Crystal record: Na2Ag2Br3I (P4/mmm)

This crystal was modelled from Na4Br3I (Pm-3m) by replacing 50% of the Na by Ag in an ordered pattern.

Method
The geometry is from HSE06 (our DFT code, 420 eV cutoff) under symmetry constraints. Values from r2SCAN (our DFT code) and r2SCAN+SOC (our DFT code) follow a separate relaxation.

Computing times, on virtual CPUs of a shared AMD EPYC server
Method | k-points | One run
HSE06 (our DFT code) | 5×5×5 | 41 s on 4 CPUs
HSE06 (VASP) | 3×3×3 | not given
r2SCAN (our DFT code) | 5×5×5 | 37 s on 1 CPU
r2SCAN+SOC (our DFT code) | 5×5×5 | 55 s on 1 CPU
PBE0 (our DFT code) | 3×3×3 | 44 s on 1 CPU
One run is the wall time to compute the 8-atom cell from scratch, at fixed geometry with those k-points, plus any analysis of its bands, orbitals and charges, which differs between methods. Semilocal runs correct the energies, forces and stresses of HSE06 (VASP) and PBE0 (our DFT code) for a coarse k-mesh, and a single run's time leaves them out.

A machine-learned potential finds that this structure, once disturbed, distorts and gains at least 17 meV per atom. The formation energy's elemental references include the Br2 molecule and the I2 molecule.

Structure
The crystal is tetragonal (P4/mmm). Its primitive cell in JSON:
{"lattice_angstrom": [[5.8664, 0.0, 0.0], [0.0, 6.0917, 0.0], [0.0, 0.0, 6.0917]], "species": ["Ag", "Ag", "Na", "Na", "Br", "Br", "Br", "I"], "fractional": [[0.0, 0.0, 0.0], [0.0, 0.5, 0.5], [0.5, 0.0, 0.5], [0.5, 0.5, 0.0], [0.5, 0.0, 0.0], [0.0, 0.5, 0.0], [0.0, 0.0, 0.5], [0.5, 0.5, 0.5]]}

Properties
Band gap (eV): HSE06 gives 1.90, r2SCAN gives 1.22, r2SCAN+SOC gives 1.20
Formation energy (eV/atom): HSE06 gives −1.061, r2SCAN gives −1.136, r2SCAN+SOC gives −1.129
Volume per atom (Å³): HSE06 gives 27.21, r2SCAN gives 26.60, r2SCAN+SOC gives 26.60
Harmonic-mean electron mass (m_e): r2SCAN gives 0.251, r2SCAN+SOC gives 0.250

In HSE06 the gap is indirect; the conduction edge is mainly Ag s. LDA in the program GPAW disagrees on the band gap, giving 0.23 eV. PBEsol in the program VASP disagrees on the band gap, giving 0.43 eV.

Stability
At 0 K, HSE06 finds a vibration that is very soft or unstable, though r2SCAN finds no imaginary vibration at the zone centre.